Crystal record: SrBa4Se4S (Immm)

This crystal was modelled from SrPb4Se5 (Immm) by replacing 20% of the Se by S in an ordered pattern, then replacing Pb by Ba.

Method
HSE06: hybrid DFT (VASP), gave the structure
r2SCAN: meta-GGA DFT (VASP), relaxed for itself
PET-OMat-S: machine-learned potential, relaxed for itself

Computing times, on virtual CPUs of a shared AMD EPYC server
Method | k-points | One run
HSE06 (VASP) | 3×3×3 | 7.4 min on 16 CPUs
r2SCAN (VASP) | 6×6×6 | 4.4 min on 8 CPUs
PET-OMat-S | n/a | under 1 s on 1 CPU
One run is the wall time to compute the 10-atom cell from scratch, at fixed geometry with those k-points, plus any analysis of its bands, orbitals and charges, which differs between methods. Semilocal runs correct the energies, forces and stresses of HSE06 (VASP) for a coarse k-mesh, and a single run's time leaves them out.

The formation energy's elemental references include the S8 molecule. The HSE06 k-mesh is coarse, which can put its gap about 0.1 eV off.

Structure
The crystal is orthorhombic (Immm). Its primitive cell in JSON:
{"lattice_angstrom": [[0.0, 0.0, -4.5904], [0.0, -6.5466, 0.0], [-11.5326, 3.2733, 2.2952]], "species": ["S", "Se", "Se", "Se", "Se", "Sr", "Ba", "Ba", "Ba", "Ba"], "fractional": [[0.0, 0.5, 0.0], [0.4058, 0.9058, 0.8116], [0.5942, 0.0942, 0.1884], [0.1993, 0.6993, 0.3986], [0.8007, 0.3007, 0.6014], [0.0, 0.0, 0.0], [0.8015, 0.8015, 0.603], [0.1985, 0.1985, 0.397], [0.595, 0.595, 0.19], [0.405, 0.405, 0.81]]}

Properties
Property | Method and value
Band gap (eV) | HSE06 gives 2.93, r2SCAN gives 2.45
Formation energy (eV/atom) | HSE06 gives −2.282, r2SCAN gives −2.383, PET-OMat-S gives −2.046
Volume per atom (Å³) | HSE06 gives 34.66, r2SCAN gives 34.88, PET-OMat-S gives 35.48
Bulk modulus (GPa) | PET-OMat-S gives 37

In HSE06 the gap is indirect; the valence edge is mainly Se p.

Stability
At 0 K, PET-OMat-S finds no imaginary vibration in a supercell of 40 atoms.